Monoclinic Cu3InP2O8 from first principles

Cu3InP2O8 was modelled from Ag3InP2O8 (C2/m) by replacing Ag by Cu.

VASP relaxed the cell in HSE06, with PBE PAW potentials (O, P, Cu, In_d), a 520 eV cutoff, Gaussian smearing of 0.02 eV, 25% exact exchange screened at 0.2 1/Å, and energies, forces and stresses corrected to twice the k-points along each axis by r2SCAN's change. A copy was also relaxed with r2SCAN (VASP) and the machine-learned potential MACE-MPA-0.

Computing times, on virtual CPUs of a shared Intel Xeon server
Method | k-points | One run
HSE06 (VASP) | 3×3×2 | 5.1 min on 12 CPUs
r2SCAN (VASP) | 6×6×4 | 4.2 min on 6 CPUs
MACE-MPA-0 | n/a | under 1 s on 1 CPU
One run is the wall time to compute the 14-atom cell from scratch, at fixed geometry with those k-points, plus any analysis of its bands, orbitals and charges, which differs between methods. Semilocal runs correct the energies, forces and stresses of HSE06 (VASP) for a coarse k-mesh, and a single run's time leaves them out.

A machine-learned potential finds that this structure, once disturbed, distorts and gains at least 41 meV per atom. The formation energy's elemental references include orthorhombic P. The HSE06 k-mesh is coarse, which can put its gap about 0.1 eV off.

data_Cu3InP2O8
_symmetry_space_group_name_H-M 'C2/m'
_symmetry_Int_Tables_number 12
_cell_length_a 8.36
_cell_length_b 5.59
_cell_length_c 6.978
_cell_angle_alpha 90
_cell_angle_beta 95.39
_cell_angle_gamma 90
loop_
_atom_site_label
_atom_site_fract_x
_atom_site_fract_y
_atom_site_fract_z
O1 0.2399 0 0.4449
O2 0.2357 0 0.0813
O3 0.4533 0.2199 0.2825
P1 0.34 0 0.2764
Cu1 0 0 0
Cu2 0.6284 0 0.1345
In1 0 0 0.5

Band gap (eV): HSE06 gives 2.38, r2SCAN gives 0.89
Formation energy (eV/atom): HSE06 gives −1.638, r2SCAN gives −1.665, MACE-MPA-0 gives −1.590
Volume per atom (Å³): HSE06 gives 11.59, r2SCAN gives 11.45, MACE-MPA-0 gives 12.21
Harmonic-mean electron mass (m_e): r2SCAN gives 0.574

In HSE06 the gap is indirect.

At 0 K, MACE-MPA-0 finds it unstable, with imaginary vibration at the zone centre (down to 127i cm⁻¹).